Relaxed structures: Hg2STe

In Hg2STe, one S atom in 7 was replaced by P or Sb. All runs used one cell of 28 atoms, in which the atoms and the lattice relaxed.

P substituting for S in Hg2STe (R3m), 1 in 7, relaxed in r2SCAN (VASP):
{"group": "R3", "cell": {"a": 11.607, "c": 21.973}, "sites": [["Hg", "3a", 0, 0, 0.5069], ["Hg", "3a", 0, 0, 0.989], ["Hg", "9b", 0.0475, 0.2339, 0.6571], ["Hg", "9b", 0.049, 0.2407, 0.1755], ["Hg", "9b", 0.1467, 0.7208, 0.9879], ["Hg", "9b", 0.1565, 0.7124, 0.5092], ["P", "3a", 0, 0, 0.8774], ["S", "9b", 0.0488, 0.237, 0.5413], ["S", "9b", 0.1424, 0.7141, 0.873], ["Te", "3a", 0, 0, 0.3766], ["Te", "9b", 0.0448, 0.2371, 0.0455], ["Te", "9b", 0.1391, 0.7162, 0.3773]]}

P substituting for S in Hg2STe (R3m), 1 in 7, relaxed in PBEsol (VASP):
{"group": "R3", "cell": {"a": 11.494, "c": 21.799}, "sites": [["Hg", "3a", 0, 0, 0.5073], ["Hg", "3a", 0, 0, 0.9885], ["Hg", "9b", 0.0475, 0.2343, 0.6571], ["Hg", "9b", 0.0485, 0.2406, 0.1752], ["Hg", "9b", 0.1462, 0.7198, 0.9879], ["Hg", "9b", 0.1542, 0.7123, 0.5093], ["P", "3a", 0, 0, 0.8766], ["S", "9b", 0.0489, 0.2372, 0.5413], ["S", "9b", 0.1423, 0.7139, 0.8729], ["Te", "3a", 0, 0, 0.377], ["Te", "9b", 0.0452, 0.237, 0.0454], ["Te", "9b", 0.1392, 0.7161, 0.3778]]}

Sb substituting for S in Hg2STe (R3m), 1 in 7, relaxed in r2SCAN (VASP):
{"group": "R3", "cell": {"a": 11.721, "c": 22.049}, "sites": [["Hg", "3a", 0, 0, 0.0018], ["Hg", "3a", 0, 0, 0.5064], ["Hg", "9b", 0.045, 0.2412, 0.1751], ["Hg", "9b", 0.0473, 0.2328, 0.6578], ["Hg", "9b", 0.1408, 0.7154, 0.5074], ["Hg", "9b", 0.1473, 0.7188, 0.9868], ["S", "9b", 0.0454, 0.2325, 0.5418], ["S", "9b", 0.1444, 0.7096, 0.8721], ["Sb", "3a", 0, 0, 0.8789], ["Te", "3a", 0, 0, 0.3762], ["Te", "9b", 0.0472, 0.244, 0.0458], ["Te", "9b", 0.1372, 0.7159, 0.3753]]}

Sb substituting for S in Hg2STe (R3m), 1 in 7, relaxed in PBEsol (VASP):
{"group": "R3", "cell": {"a": 11.611, "c": 21.864}, "sites": [["Hg", "3a", 0, 0, 0.4934], ["Hg", "3a", 0, 0, 0.9987], ["Hg", "9b", 0.0499, 0.8059, 0.1592], ["Hg", "9b", 0.0514, 0.8135, 0.6797], ["Hg", "9b", 0.1376, 0.4261, 0.4918], ["Hg", "9b", 0.1474, 0.4334, 0.0088], ["S", "9b", 0.0431, 0.8107, 0.7946], ["S", "9b", 0.146, 0.434, 0.1248], ["Sb", "3a", 0, 0, 0.122], ["Te", "3a", 0, 0, 0.6236], ["Te", "9b", 0.0492, 0.804, 0.2909], ["Te", "9b", 0.1368, 0.4227, 0.6209]]}
